Trigonal Co3AuP6 from first principles

The starting structure is that of Ni3AuSi6 (R-3m), with Ni replaced by Co, and Si replaced by P.

Method
VASP relaxed the atoms and the lattice in PBE, with PBE PAW potentials (P, Co, Au), a 520 eV cutoff, Gaussian smearing of 0.1 eV and 8×8×8 k-points along the computed cell's own vectors. The spins are collinear and spin–orbit coupling is left out, so no moment has an orbital part. An atom's moment is the part within a sphere round it, so the atoms' moments needn't add up to the cell's.

Computing times, on virtual CPUs of a shared Intel Xeon server
Method | k-points | Work | Runs | Total CPU time
PBE (VASP) | 8×8×8 | 1 cell of 10 atoms, relaxed | 7 | 6.7 h
A total includes any relaxation, mostly from another method's geometry, and further runs for band edges, spin states, other properties or references, whose cells and meshes can differ.

A machine-learned potential finds that the relaxed structure, once disturbed, distorts and gains about 5 meV per atom or more. The PBE formation energy is against the pure elements, each relaxed by the same method, and has no fitted corrections. In a test on known compounds, such values lay typically 0.05 eV per atom from measured enthalpies, and over 0.18 in one case of ten. It doesn't show whether the crystal is stable against other compounds.

Structure
The crystal is trigonal (R-3m). Its 10-atom cell in JSON:
{"lattice_angstrom": [[-1.8838, 3.2628, 0.0], [1.8838, 3.2628, 0.0], [-1.8838, -1.0876, -11.3734]], "species": ["P", "P", "P", "P", "P", "P", "Co", "Co", "Co", "Au"], "fractional": [[0.2852, 0.4297, 0.1445], [0.7148, 0.5703, 0.8555], [0.4301, 0.1398, 0.7096], [0.5699, 0.8602, 0.2904], [0.1431, 0.7137, 0.5706], [0.8569, 0.2863, 0.4294], [0.5, 0.0, 0.5], [0.0774, 0.8451, 0.7677], [0.9226, 0.1549, 0.2323], [0.0, 0.0, 0.0]]}

Spin moments in μB, in the same order of atoms:
PBE: 0.00 0.00 0.00 0.00 0.00 0.00 0.00 0.00 0.00 0.00

Results
Property | Method and value
Net spin moment of the 10-atom cell | PBE gives 0.00 μB
Formation energy | PBE gives −0.190 eV/atom
Volume | PBE gives 13.98 Å³ per atom

In PBE the state given has no atom with a moment of 0.1 μB or more, and no gap or one of under 0.1 eV. Its spins started with sizes of 2.5 μB on Co. The crystal was first relaxed from a start with parallel spins, and two other patterns of signs were then tried at that geometry. Both ended with much the same moments as the first. An order that wasn't tried may lie lower. The relaxation kept the symmetry of the atoms and their starting spins. Any distortions of under 0.02 Å were then averaged out.